Relaxed structures: MnB2

In MnB2, one Mn atom in 8 was replaced by V, Co or Cu. All runs used one cell of 24 atoms, in which the atoms and the lattice relaxed.

V substituting for Mn in MnB2 (P6/mmm), 1 in 8, spin-polarized, relaxed in r2SCAN (VASP):
{"group": "P6/mmm", "cell": {"a": 6.016, "c": 6.05}, "sites": [["B", "4h", "1/3", "2/3", 0.2537], ["B", "12o", 0.1665, 0.3331, 0.2495], ["Mn", "1b", 0, 0, 0.5], ["Mn", "3f", 0, 0.5, 0], ["Mn", "3g", 0, 0.5, 0.5], ["V", "1a", 0, 0, 0]]}

Co substituting for Mn in MnB2 (P6/mmm), 1 in 8, spin-polarized, relaxed in r2SCAN (VASP):
{"group": "P6/mmm", "cell": {"a": 5.997, "c": 6.083}, "sites": [["B", "4h", "1/3", "2/3", 0.2486], ["B", "12o", 0.1656, 0.3311, 0.2494], ["Co", "1a", 0, 0, 0], ["Mn", "1b", 0, 0, 0.5], ["Mn", "3f", 0, 0.5, 0], ["Mn", "3g", 0, 0.5, 0.5]]}

Cu substituting for Mn in MnB2 (P6/mmm), 1 in 8, spin-polarized, relaxed in r2SCAN (VASP):
{"group": "P6/mmm", "cell": {"a": 6.022, "c": 6.121}, "sites": [["B", "4h", "1/3", "2/3", 0.2504], ["B", "12o", 0.1666, 0.3331, 0.2505], ["Cu", "1a", 0, 0, 0], ["Mn", "1b", 0, 0, 0.5], ["Mn", "3f", 0, 0.5, 0], ["Mn", "3g", 0, 0.5, 0.5]]}
